Relaxed structures: CdTe

Films of CdTe were cut with (001), (010), (100) or (110) faces. Each has the bulk's composition, and bare surfaces. The in-plane lattice was held at the bulk's, and all atoms relaxed.

CdTe (Pbca), relaxed in r2SCAN+rVV10:
{"group": "Pbca", "cell": {"a": 7.458, "b": 9.332, "c": 8.031}, "sites": [["Cd", "8c", 0.1358, 0.6504, 0.6057], ["Te", "8c", 0.2384, 0.111, 0.9314]]}

The (001) surface of CdTe (Pbca), 8.0 Å film, relaxed in HSE06:
16
Lattice="7.921 0 0 0 9.306 0 0 0 18.4337" pbc="T T F"
Te 1.485 3.501 6.077
Te 2.475 8.154 6.077
Cd 6.944 3.241 7.23
Cd 4.937 7.894 7.23
Cd 2.362 1.282 7.561
Cd 1.598 5.935 7.561
Te 5.27 1.281 8.19
Te 6.612 5.934 8.19
Te 1.309 1.281 10.244
Te 2.651 5.934 10.244
Cd 6.323 1.282 10.872
Cd 5.559 5.935 10.872
Cd 2.984 3.241 11.204
Cd 0.977 7.894 11.204
Te 5.446 3.501 12.356
Te 6.436 8.154 12.356

The (001) surface of CdTe (Pbca), 8.0 Å film, relaxed in PBEsol:
16
Lattice="7.8403 0 0 0 9.1985 0 0 0 18.4337" pbc="T T F"
Te 1.447 3.473 6.068
Te 2.473 8.072 6.068
Cd 6.897 3.178 7.329
Cd 4.863 7.777 7.329
Cd 2.317 1.279 7.548
Cd 1.603 5.878 7.548
Te 5.171 1.269 8.246
Te 6.59 5.868 8.246
Te 1.25 1.269 10.188
Te 2.67 5.868 10.188
Cd 6.237 1.279 10.886
Cd 5.523 5.878 10.886
Cd 2.977 3.178 11.105
Cd 0.943 7.777 11.105
Te 5.367 3.473 12.365
Te 6.393 8.072 12.365

The (001) surface of CdTe (Pbca), 8.0 Å film, relaxed in r2SCAN:
16
Lattice="7.8543 0 0 0 9.3164 0 0 0 18.4337" pbc="T T F"
Te 1.515 3.519 6.061
Te 2.412 8.177 6.061
Cd 6.926 3.234 7.249
Cd 4.855 7.892 7.249
Cd 2.34 1.29 7.559
Cd 1.587 5.948 7.559
Te 5.241 1.274 8.19
Te 6.541 5.932 8.19
Te 1.313 1.274 10.243
Te 2.614 5.932 10.243
Cd 6.267 1.29 10.874
Cd 5.514 5.948 10.874
Cd 2.999 3.234 11.184
Cd 0.928 7.892 11.184
Te 5.442 3.519 12.373
Te 6.339 8.177 12.373

The (001) surface of CdTe (Pbca), 8.0 Å film, relaxed in r2SCAN+rVV10:
16
Lattice="7.4622 0 0 0 9.3341 0 0 0 18.4337" pbc="T T F"
Te 1.592 3.581 6.019
Te 2.139 8.248 6.019
Cd 6.613 3.229 7.167
Cd 4.58 7.896 7.167
Cd 2.236 1.323 7.546
Cd 1.495 5.99 7.546
Te 5.082 1.202 8.173
Te 6.112 5.869 8.173
Te 1.351 1.202 10.261
Te 2.381 5.869 10.261
Cd 5.967 1.323 10.888
Cd 5.226 5.99 10.888
Cd 2.882 3.229 11.267
Cd 0.849 7.896 11.267
Te 5.323 3.581 12.415
Te 5.87 8.248 12.415

The (010) surface of CdTe (Pbca), 9.2 Å film, relaxed in r2SCAN+rVV10:
16
Lattice="8.0324 0 0 0 7.4622 0 0 0 19.8021" pbc="T T F"
Te 7.479 1.993 6.156
Te 4.57 5.724 6.156
Cd 5.185 0.782 7.1
Cd 6.863 4.513 7.1
Cd 0.709 1.091 8.458
Cd 3.307 4.822 8.458
Te 3.38 1.985 8.846
Te 0.636 5.716 8.846
Te 7.396 1.746 10.956
Te 4.653 5.477 10.956
Cd 4.726 2.64 11.344
Cd 7.323 6.371 11.344
Cd 1.169 2.949 12.702
Cd 2.847 6.68 12.702
Te 3.463 1.738 13.646
Te 0.554 5.469 13.646

The (100) surface of CdTe (Pbca), 7.8 Å film, relaxed in HSE06:
16
Lattice="9.306 0 0 0 8.0877 0 0 0 18.1698" pbc="T T F"
Te 3.49 0.676 7.126
Te 8.143 0.676 7.126
Te 1.163 4.72 7.126
Te 5.816 4.72 7.126
Cd 3.49 3.368 8.02
Cd 8.143 3.368 8.02
Cd 1.163 7.411 8.02
Cd 5.816 7.411 8.02
Cd 3.49 0.676 10.15
Cd 8.143 0.676 10.15
Cd 1.163 4.72 10.15
Cd 5.816 4.72 10.15
Te 3.49 3.368 11.044
Te 8.143 3.368 11.044
Te 1.163 7.412 11.044
Te 5.816 7.412 11.044

The (100) surface of CdTe (Pbca), 7.8 Å film, relaxed in PBEsol:
16
Lattice="9.1985 0 0 0 7.999 0 0 0 18.1698" pbc="T T F"
Te 3.449 0.668 7.117
Te 8.049 0.668 7.117
Te 1.15 4.667 7.117
Te 5.749 4.667 7.117
Cd 3.449 3.329 8.073
Cd 8.049 3.33 8.073
Cd 1.15 7.329 8.073
Cd 5.749 7.329 8.073
Cd 3.449 0.67 10.096
Cd 8.049 0.67 10.096
Cd 1.15 4.669 10.096
Cd 5.749 4.67 10.096
Te 3.449 3.331 11.053
Te 8.049 3.332 11.053
Te 1.15 7.331 11.053
Te 5.749 7.331 11.053

The (100) surface of CdTe (Pbca), 7.8 Å film, relaxed in r2SCAN:
16
Lattice="9.3164 0 0 0 8.1056 0 0 0 18.1698" pbc="T T F"
Te 3.494 0.676 7.119
Te 8.152 0.676 7.119
Te 1.165 4.729 7.119
Te 5.823 4.729 7.119
Cd 3.494 3.374 8.03
Cd 8.152 3.374 8.03
Cd 1.165 7.426 8.03
Cd 5.823 7.426 8.03
Cd 3.494 0.679 10.139
Cd 8.152 0.679 10.139
Cd 1.165 4.732 10.139
Cd 5.823 4.732 10.139
Te 3.494 3.376 11.05
Te 8.152 3.376 11.05
Te 1.165 7.429 11.05
Te 5.823 7.429 11.05

The (100) surface of CdTe (Pbca), 7.8 Å film, relaxed in r2SCAN+rVV10:
16
Lattice="9.3341 0 0 0 8.0324 0 0 0 18.1698" pbc="T T F"
Te 3.5 0.665 7.12
Te 8.167 0.665 7.12
Te 1.167 4.681 7.12
Te 5.834 4.681 7.12
Cd 3.5 3.349 8.046
Cd 8.167 3.349 8.046
Cd 1.167 7.365 8.046
Cd 5.834 7.365 8.046
Cd 3.5 0.667 10.124
Cd 8.167 0.667 10.124
Cd 1.167 4.683 10.124
Cd 5.834 4.683 10.124
Te 3.5 3.351 11.05
Te 8.167 3.351 11.05
Te 1.167 7.367 11.05
Te 5.834 7.367 11.05

The (110) surface of CdTe (Pbca), 9.0 Å film, relaxed in HSE06:
24
Lattice="8.0877 0 0 0 12.2209 0 0 0 21.2658" pbc="T T F"
Te 7.434 1.143 6.854
Te 5.169 6.038 7.022
Cd 6.96 3.87 7.369
Te 3.226 10.666 7.535
Cd 5.11 0.331 8.114
Cd 3.716 4.438 8.674
Cd 4.743 8.496 8.729
Cd 0.949 11.827 8.813
Te 0.999 4.796 8.961
Te 7.211 9.579 9.775
Te 4.902 2.387 10.157
Cd 0.428 7.187 10.411
Cd 7.66 3.099 10.855
Te 3.185 7.899 11.109
Te 0.877 0.707 11.491
Te 7.089 5.49 12.305
Cd 3.344 1.79 12.537
Cd 7.139 10.68 12.453
Cd 4.372 5.848 12.591
Cd 2.978 9.955 13.152
Te 4.861 11.841 13.731
Cd 1.127 6.416 13.897
Te 2.919 4.248 14.244
Te 0.653 9.143 14.412

The (110) surface of CdTe (Pbca), 9.0 Å film, relaxed in PBEsol:
24
Lattice="7.999 0 0 0 12.0865 0 0 0 21.2658" pbc="T T F"
Te 7.369 1.093 6.917
Te 5.14 5.965 7.085
Cd 6.842 3.761 7.544
Te 3.174 10.5 7.543
Cd 5.079 0.233 8.178
Cd 3.718 4.361 8.741
Cd 4.675 8.355 8.744
Cd 0.954 11.674 8.85
Te 1.025 4.772 8.983
Te 7.097 9.497 9.772
Te 4.897 2.301 10.168
Cd 0.37 7.117 10.442
Cd 7.629 3.056 10.824
Te 3.102 7.871 11.098
Te 0.902 0.676 11.494
Te 6.974 5.401 12.283
Cd 7.045 10.586 12.416
Cd 3.324 1.818 12.522
Cd 4.281 5.812 12.525
Cd 2.92 9.94 13.088
Cd 1.157 6.412 13.722
Te 4.825 11.76 13.723
Te 2.859 4.208 14.181
Te 0.63 9.08 14.348

The (110) surface of CdTe (Pbca), 9.0 Å film, relaxed in r2SCAN:
24
Lattice="8.1056 0 0 0 12.1853 0 0 0 21.2658" pbc="T T F"
Te 7.459 1.109 6.868
Te 5.2 6.013 7.047
Cd 6.952 3.814 7.436
Te 3.226 10.627 7.537
Cd 5.145 0.284 8.152
Cd 3.75 4.422 8.715
Cd 4.743 8.455 8.724
Cd 0.964 11.797 8.835
Te 1.025 4.779 8.949
Te 7.211 9.555 9.752
Te 4.942 2.36 10.174
Cd 0.398 7.156 10.406
Cd 7.708 3.1 10.86
Te 3.164 7.896 11.092
Te 0.895 0.701 11.514
Te 7.08 5.477 12.317
Cd 7.142 10.644 12.431
Cd 3.362 1.801 12.542
Cd 4.355 5.834 12.551
Cd 2.96 9.972 13.114
Te 4.88 11.814 13.729
Cd 1.153 6.442 13.83
Te 2.905 4.243 14.219
Te 0.647 9.147 14.398

The (110) surface of CdTe (Pbca), 9.0 Å film, relaxed in r2SCAN+rVV10:
24
Lattice="8.0324 0 0 0 11.9444 0 0 0 21.2658" pbc="T T F"
Te 7.405 1.042 6.854
Te 5.13 5.883 7.004
Cd 6.88 3.715 7.441
Te 3.163 10.37 7.468
Cd 5.115 0.197 8.16
Cd 3.731 4.306 8.725
Cd 4.667 8.244 8.688
Cd 0.969 11.54 8.831
Te 1.02 4.705 8.933
Te 7.083 9.399 9.759
Te 4.918 2.261 10.181
Cd 0.369 7.035 10.436
Cd 7.664 3.018 10.829
Te 3.114 7.793 11.085
Te 0.949 0.654 11.507
Te 7.013 5.348 12.333
Cd 7.064 10.458 12.434
Cd 4.302 5.748 12.54
Cd 3.365 1.809 12.578
Cd 2.917 9.856 13.106
Cd 1.152 6.338 13.825
Te 4.869 11.628 13.798
Te 2.902 4.171 14.261
Te 0.628 9.011 14.412
